Crystal record: ZnScInSSe3 (P1)

ZnScInSSe3 was built from ZnIn2SSe3 (P1) by replacing 50% of the In by Sc in an ordered pattern.

Method
We optimised the atoms and lattice with plane-wave HSE06 in our DFT code. For comparison we relaxed it with r2SCAN (our DFT code) and the machine-learned potential PET-OMat-S.

Computing times, on virtual CPUs of a shared AMD EPYC server
Method | k-points | One run
HSE06 (our DFT code) | 4×4×4 | 1.9 min on 2 CPUs
r2SCAN (our DFT code) | 5×5×5 | 2 min on 1 CPU
r2SCAN (GPAW) | 5×5×5 | not given
DD-r2SCANH (our DFT code) | 3×3×3 | 1.8 min on 1 CPU
PET-OMat-S | n/a | under 1 s on 1 CPU
One run is the wall time to compute the 7-atom cell from scratch, at fixed geometry with those k-points, plus any analysis of its bands, orbitals and charges, which differs between methods. One run of DD-r2SCANH (our DFT code) leaves out the run for its permittivity. Semilocal runs correct the energies, forces and stresses of HSE06 (our DFT code) for a coarse k-mesh, and a single run's time leaves them out.

The formation energy's elemental references include the S8 molecule.

Structure
The crystal is triclinic (P1). Its primitive cell in extended XYZ format, in Å:
7
Lattice="5.7512 -0.0229 0.0007 0.0518 5.8186 0.0166 2.8575 2.8529 5.734" pbc="T T T"
S 7.265 4.225 4.389
Zn 0.059 5.817 0.027
Se 1.528 1.295 1.481
Se 4.258 7.17 4.307
Se 4.328 4.438 1.5
Sc 5.831 5.69 5.726
In 5.811 2.853 2.908

Sc has 1 S at 2.45 and 3 Se at 2.58 Å; Zn has 1 S at 2.37 and 3 Se at 2.48 to 2.49 Å; In has 1 S at 2.49 and 3 Se at 2.59 to 2.60 Å.

Stability
At 0 K, HSE06 finds no imaginary vibration at the zone centre. Its HSE06 energy of mixing from ZnIn2SSe3 and ZnSc2SSe3 in the P1 structure is +8 meV/atom.

Properties
Property | HSE06 | r2SCAN | PET-OMat-S
Band gap (eV) | 2.97 | 2.31 | n/a
Formation energy (eV/atom) | −1.083 | −1.108 | −0.917
Volume per atom (Å³) | 27.37 | 27.00 | 27.79
Bulk modulus (GPa) | n/a | n/a | 26
Harmonic-mean electron mass (m_e) | n/a | 0.821 | n/a
Shear modulus (GPa) | n/a | n/a | 12

In HSE06 the gap is indirect. mBEEF in the program VASP has no result, as its relaxation didn't settle in 14 steps.